Relaxed structures: Ni3In

In Ni3In, the spins of the Ni atoms were started parallel, alternating in sign from one plane of Ni to the next, or absent. The atoms, the lattice and the sizes of the moments relaxed in each state.

Ni3In (P63/mmc), spins ferromagnetic, relaxed in PBEsol (VASP):
{"group": "P6_3/mmc", "cell": {"a": 5.267, "c": 4.165}, "sites": [["In", "2d", "1/3", "2/3", 0.75], ["Ni", "6h", 0.1565, 0.313, 0.25]]}

Ni3In (P63/mmc), spins ferromagnetic, relaxed in OFR2 (VASP):
{"group": "P6_3/mmc", "cell": {"a": 5.267, "c": 4.167}, "sites": [["In", "2d", "1/3", "2/3", 0.75], ["Ni", "6h", 0.1563, 0.3125, 0.25]]}

Ni3In (P63/mmc), spins alternating (0001) planes, relaxed in PBEsol (VASP):
{"group": "P6_3/mmc", "cell": {"a": 5.266, "c": 4.164}, "sites": [["In", "2c", "1/3", "2/3", 0.25], ["Ni", "6h", 0.1566, 0.3131, 0.75]]}

Ni3In (P63/mmc), spins alternating (0001) planes, relaxed in OFR2 (VASP):
{"group": "P6_3/mmc", "cell": {"a": 5.266, "c": 4.164}, "sites": [["In", "2c", "1/3", "2/3", 0.25], ["Ni", "6h", 0.1564, 0.3128, 0.75]]}

Ni3In (P63/mmc), no spin, relaxed in PBEsol (VASP):
{"group": "P6_3/mmc", "cell": {"a": 5.266, "c": 4.164}, "sites": [["In", "2d", "1/3", "2/3", 0.75], ["Ni", "6h", 0.1566, 0.3131, 0.25]]}

Ni3In (P63/mmc), no spin, relaxed in OFR2 (VASP):
{"group": "P6_3/mmc", "cell": {"a": 5.267, "c": 4.164}, "sites": [["In", "2d", "1/3", "2/3", 0.75], ["Ni", "6h", 0.1564, 0.3127, 0.25]]}
